Relaxed structures: BaSn2Te3

Films of BaSn2Te3 were cut with (10-10) or (11-20) faces. Each has the bulk's composition, and bare surfaces. Indices refer to the conventional cell of the ordered crystal (P-3m1). On the cubic axes of the simpler crystal in which Sn and Ba aren't told apart, (10-10) is of the type {211} and (11-20) is of the type {110}. The in-plane lattice was held at the bulk's, and all atoms relaxed.

BaSn2Te3 (P-3m1), relaxed in PBEsol:
{"group": "P-3m1", "cell": {"a": 4.588, "c": 11.426}, "sites": [["Ba", "1a", 0, 0, 0], ["Sn", "2d", "1/3", "2/3", 0.3452], ["Te", "1b", 0, 0, 0.5], ["Te", "2d", "1/3", "2/3", 0.8108]]}

The (10-10) surface of BaSn2Te3 (P-3m1), 15.9 Å film, relaxed in PBEsol:
24
Lattice="4.5876 0 0 0 11.4263 0 0 0 27.5674" pbc="T T F"
Te 0 9.134 6.464
Sn 0 4.348 6.947
Ba 2.294 11.263 7.47
Te 2.294 5.811 8.154
Te 0 2.167 8.872
Sn 0 7.978 9.049
Te 2.294 9.537 10.374
Sn 2.294 3.947 10.553
Ba 0 0.257 11.693
Te 0 5.585 11.829
Sn 2.294 7.472 13.143
Te 2.294 2.112 13.406
Te 0 9.314 14.161
Sn 0 3.954 14.424
Te 2.294 5.841 15.738
Ba 2.294 11.17 15.875
Sn 0 7.48 17.015
Te 0 1.889 17.193
Sn 2.294 3.448 18.519
Te 2.294 9.259 18.695
Te 0 5.616 19.414
Ba 0 0.164 20.097
Sn 2.294 7.078 20.621
Te 2.294 2.293 21.104

The (11-20) surface of BaSn2Te3 (P-3m1), 9.2 Å film, relaxed in PBEsol:
24
Lattice="11.4263 0 0 0 7.9459 0 0 0 19.8813" pbc="T T F"
Ba 0 3.973 6.318
Te 2.141 1.366 6.493
Te 9.285 6.58 6.493
Te 5.713 3.973 6.572
Sn 7.489 1.265 6.807
Sn 3.938 6.68 6.807
Sn 3.895 2.663 8.497
Sn 7.531 5.282 8.497
Te 9.337 2.671 8.638
Te 2.09 5.275 8.638
Ba 0 0 8.709
Te 5.713 0 8.808
Te 5.713 3.973 11.073
Te 2.09 1.302 11.243
Ba 0 3.973 11.173
Te 9.337 6.644 11.243
Sn 7.531 1.31 11.384
Sn 3.895 6.636 11.384
Sn 3.938 2.707 13.074
Sn 7.489 5.238 13.074
Te 5.713 0 13.309
Te 9.285 2.607 13.389
Te 2.141 5.339 13.389
Ba 0 0 13.563
